Relaxed structures: Ga2Al4P3As3

In Ga2Al4P3As3, one Ga atom in 8 (site 1 of 2) was replaced by Si, Zn or Ge. All runs used one cell of 48 atoms, in which the atoms and the lattice relaxed.

Si substituting for Ga (site 1 of 2) in Ga2Al4P3As3 (P3m1), 1 in 8, relaxed in r2SCAN:
{"group": "P3m1", "cell": {"a": 7.863, "c": 19.358}, "sites": [["Al", "1a", 0, 0, 0.6662], ["Al", "1a", 0, 0, 0.9985], ["Al", "1c", "2/3", "1/3", 0.1704], ["Al", "1c", "2/3", "1/3", 0.5054], ["Al", "3d", 0.0002, 0.5001, 0.0001], ["Al", "3d", 0.0008, 0.5004, 0.6656], ["Al", "3d", 0.1652, 0.3304, 0.1711], ["Al", "3d", 0.1673, 0.3345, 0.503], ["As", "1a", 0, 0, 0.1255], ["As", "1a", 0, 0, 0.4553], ["As", "1c", "2/3", "1/3", 0.9561], ["As", "3d", 0.0012, 0.5006, 0.1275], ["As", "3d", 0.167, 0.334, 0.9556], ["As", "3d", 0.5008, 0.0015, 0.46], ["Ga", "1c", "2/3", "1/3", 0.8284], ["Ga", "3d", 0.167, 0.334, 0.8284], ["Ga", "3d", 0.5025, 0.0049, 0.3336], ["P", "1a", 0, 0, 0.789], ["P", "1c", "2/3", "1/3", 0.2926], ["P", "1c", "2/3", "1/3", 0.6274], ["P", "3d", 0.0005, 0.5002, 0.7885], ["P", "3d", 0.1624, 0.3248, 0.2949], ["P", "3d", 0.166, 0.332, 0.6256], ["Si", "1a", 0, 0, 0.331]]}

Si substituting for Ga (site 1 of 2) in Ga2Al4P3As3 (P3m1), 1 in 8, relaxed in PBEsol:
{"group": "P3m1", "cell": {"a": 7.851, "c": 19.325}, "sites": [["Al", "1a", 0, 0, 0.6663], ["Al", "1a", 0, 0, 0.9982], ["Al", "1c", "2/3", "1/3", 0.1703], ["Al", "1c", "2/3", "1/3", 0.5058], ["Al", "3d", 0.0002, 0.5001, 0.0001], ["Al", "3d", 0.001, 0.5005, 0.6656], ["Al", "3d", 0.1651, 0.3302, 0.1714], ["Al", "3d", 0.1672, 0.3344, 0.5032], ["As", "1a", 0, 0, 0.1253], ["As", "1a", 0, 0, 0.4553], ["As", "1c", "2/3", "1/3", 0.9557], ["As", "3d", 0.0014, 0.5007, 0.1276], ["As", "3d", 0.1671, 0.3342, 0.9552], ["As", "3d", 0.5008, 0.0017, 0.46], ["Ga", "1c", "2/3", "1/3", 0.828], ["Ga", "3d", 0.167, 0.3341, 0.828], ["Ga", "3d", 0.5026, 0.0052, 0.3336], ["P", "1a", 0, 0, 0.7891], ["P", "1c", "2/3", "1/3", 0.2926], ["P", "1c", "2/3", "1/3", 0.6278], ["P", "3d", 0.0005, 0.5002, 0.7885], ["P", "3d", 0.1626, 0.3252, 0.2953], ["P", "3d", 0.166, 0.3319, 0.6258], ["Si", "1a", 0, 0, 0.331]]}

Zn substituting for Ga (site 1 of 2) in Ga2Al4P3As3 (P3m1), 1 in 8, relaxed in r2SCAN:
{"group": "P3m1", "cell": {"a": 7.845, "c": 19.462}, "sites": [["Al", "1a", 0, 0, 0.0002], ["Al", "1a", 0, 0, 0.6661], ["Al", "1c", "2/3", "1/3", 0.1717], ["Al", "1c", "2/3", "1/3", 0.5036], ["Al", "3d", 0.1651, 0.3303, 0.5047], ["Al", "3d", 0.1675, 0.3349, 0.1723], ["Al", "3d", 0.5001, 0.0001, 0.6664], ["Al", "3d", 0.5001, 0.0002, 0.9995], ["As", "1a", 0, 0, 0.1263], ["As", "1a", 0, 0, 0.4583], ["As", "1c", "2/3", "1/3", 0.9548], ["As", "3d", 0.001, 0.5005, 0.4589], ["As", "3d", 0.1665, 0.3331, 0.9551], ["As", "3d", 0.5002, 0.0004, 0.1255], ["Ga", "1c", "2/3", "1/3", 0.8287], ["Ga", "3d", 0.004, 0.502, 0.3321], ["Ga", "3d", 0.1666, 0.3331, 0.8287], ["P", "1a", 0, 0, 0.7887], ["P", "1c", "2/3", "1/3", 0.2937], ["P", "1c", "2/3", "1/3", 0.6263], ["P", "3d", 0.1662, 0.3323, 0.2932], ["P", "3d", 0.167, 0.3339, 0.627], ["P", "3d", 0.5001, 0.0001, 0.7889], ["Zn", "1a", 0, 0, 0.3328]]}

Zn substituting for Ga (site 1 of 2) in Ga2Al4P3As3 (P3m1), 1 in 8, relaxed in PBEsol:
{"group": "P3m1", "cell": {"a": 7.828, "c": 19.435}, "sites": [["Al", "1a", 0, 0, 0.0004], ["Al", "1a", 0, 0, 0.6659], ["Al", "1c", "2/3", "1/3", 0.1723], ["Al", "1c", "2/3", "1/3", 0.5036], ["Al", "3d", 0.1649, 0.3298, 0.5049], ["Al", "3d", 0.1674, 0.3349, 0.1729], ["Al", "3d", 0.5001, 0.0002, 0.9996], ["Al", "3d", 0.5001, 0.0003, 0.6663], ["As", "1a", 0, 0, 0.1265], ["As", "1a", 0, 0, 0.4574], ["As", "1c", "2/3", "1/3", 0.9544], ["As", "3d", 0.0013, 0.5007, 0.4586], ["As", "3d", 0.1665, 0.333, 0.9546], ["As", "3d", 0.5001, 0.0003, 0.1256], ["Ga", "1c", "2/3", "1/3", 0.8283], ["Ga", "3d", 0.0044, 0.5022, 0.3319], ["Ga", "3d", 0.1666, 0.3331, 0.8283], ["P", "1a", 0, 0, 0.7887], ["P", "1c", "2/3", "1/3", 0.2943], ["P", "1c", "2/3", "1/3", 0.6263], ["P", "3d", 0.1655, 0.3309, 0.2938], ["P", "3d", 0.167, 0.3339, 0.6272], ["P", "3d", 0.5001, 0.0001, 0.7889], ["Zn", "1a", 0, 0, 0.3323]]}

Ge substituting for Ga (site 1 of 2) in Ga2Al4P3As3 (P3m1), 1 in 8, spin-polarized, relaxed in r2SCAN:
{"group": "P3m1", "cell": {"a": 7.874, "c": 19.407}, "sites": [["Al", "1a", 0, 0, 0.0001], ["Al", "1a", 0, 0, 0.6659], ["Al", "1c", "2/3", "1/3", 0.1703], ["Al", "1c", "2/3", "1/3", 0.5046], ["Al", "3d", 0.0002, 0.5001, 0.6663], ["Al", "3d", 0.1674, 0.3347, 0.5041], ["Al", "3d", 0.1677, 0.3355, 0.1702], ["Al", "3d", 0.5001, 0.0003, 0.9991], ["As", "1a", 0, 0, 0.1273], ["As", "1a", 0, 0, 0.4609], ["As", "1c", "2/3", "1/3", 0.9552], ["As", "3d", 0.1664, 0.3329, 0.9555], ["As", "3d", 0.5002, 0.0005, 0.4599], ["As", "3d", 0.5003, 0.0007, 0.1258], ["Ga", "1c", "2/3", "1/3", 0.8285], ["Ga", "3d", 0.1665, 0.3331, 0.8288], ["Ga", "3d", 0.5004, 0.0008, 0.3334], ["Ge", "1a", 0, 0, 0.3314], ["P", "1a", 0, 0, 0.7888], ["P", "1c", "2/3", "1/3", 0.2932], ["P", "1c", "2/3", "1/3", 0.627], ["P", "3d", 0.0002, 0.5001, 0.789], ["P", "3d", 0.1667, 0.3334, 0.6267], ["P", "3d", 0.1705, 0.341, 0.2928]]}

Ge substituting for Ga (site 1 of 2) in Ga2Al4P3As3 (P3m1), 1 in 8, spin-polarized, relaxed in PBEsol:
{"group": "P3m1", "cell": {"a": 7.861, "c": 19.368}, "sites": [["Al", "1a", 0, 0, 0.666], ["Al", "1a", 0, 0, 0], ["Al", "1c", "2/3", "1/3", 0.1705], ["Al", "1c", "2/3", "1/3", 0.5051], ["Al", "3d", 0.0002, 0.5001, 0.6662], ["Al", "3d", 0.1675, 0.3349, 0.5043], ["Al", "3d", 0.1675, 0.335, 0.1704], ["Al", "3d", 0.5001, 0.0002, 0.999], ["As", "1a", 0, 0, 0.1273], ["As", "1a", 0, 0, 0.4602], ["As", "1c", "2/3", "1/3", 0.9548], ["As", "3d", 0.1664, 0.3329, 0.9552], ["As", "3d", 0.5003, 0.0006, 0.1259], ["As", "3d", 0.5004, 0.0008, 0.4599], ["Ga", "1c", "2/3", "1/3", 0.828], ["Ga", "3d", 0.1665, 0.3331, 0.8283], ["Ga", "3d", 0.5008, 0.0017, 0.3335], ["Ge", "1a", 0, 0, 0.3313], ["P", "1a", 0, 0, 0.7888], ["P", "1c", "2/3", "1/3", 0.2933], ["P", "1c", "2/3", "1/3", 0.6274], ["P", "3d", 0.0002, 0.5001, 0.789], ["P", "3d", 0.1666, 0.3332, 0.6268], ["P", "3d", 0.1699, 0.3398, 0.2932]]}
